Hf3TiC2S2 (P-3m1)

Hf3TiC2S2 was modelled from Hf3TiC2S2 (P3m1) by rearranging the Ti and Hf atoms into a pattern of space group P-3m1.

Method
Structure relaxed by r2SCAN in the program VASP. Relaxed separately: the machine-learned potential PET-MAD-S 1.6.

Computing times, on virtual CPUs of a shared Intel Xeon server
Method | k-points | One run
r2SCAN (VASP) | 11×11×2 | not given
r2SCAN (GPAW) | 11×11×2 | 4.5 min on 8 CPUs
TASK (VASP) | 11×11×2 | not given
PET-MAD-S 1.6 | n/a | under 1 s on 1 CPU
One run is the wall time to compute the 16-atom cell from scratch, at fixed geometry with those k-points, plus any analysis of its bands, orbitals and charges, which differs between methods.

The formation energy's elemental references include diamond-cubic C and the S8 molecule. The density of states is a broadened average over interpolated bands, and can be 20% or more from the value at the Fermi level itself. The k-mesh alone can make changes of about 3% in the density of states, so its trend here is hardly resolved.

Structure
data_Hf3TiC2S2
_symmetry_space_group_name_H-M 'P-3m1'
_symmetry_Int_Tables_number 164
_cell_length_a 3.341
_cell_length_b 3.341
_cell_length_c 23.583
_cell_angle_alpha 90
_cell_angle_beta 90
_cell_angle_gamma 120
loop_
_atom_site_label
_atom_site_fract_x
_atom_site_fract_y
_atom_site_fract_z
C1 0 0 0
C2 0 0 0.5
C3 0 0 0.2447
S1 0.3333 0.6667 0.1272
S2 0.6667 0.3333 0.3722
Ti1 0.6667 0.3333 0.1989
Hf1 0.3333 0.6667 0.2951
Hf2 0.6667 0.3333 0.0515
Hf3 0.3333 0.6667 0.4489

Properties
Method | Formation energy (eV/atom) | Volume per atom (Å³) | Bulk modulus (GPa) | Density of states within 0.4 eV of E_F (states/eV per atom)
r2SCAN | −1.516 | 14.25 | n/a | 0.23
PET-MAD-S 1.6 | −1.508 | 14.34 | 160 | n/a

It has no band gap in r2SCAN, and the states at the Fermi level are mainly Hf d and Ti d.

Stability
At 0 K, PET-MAD-S 1.6 finds no imaginary vibration in a supercell of 64 atoms.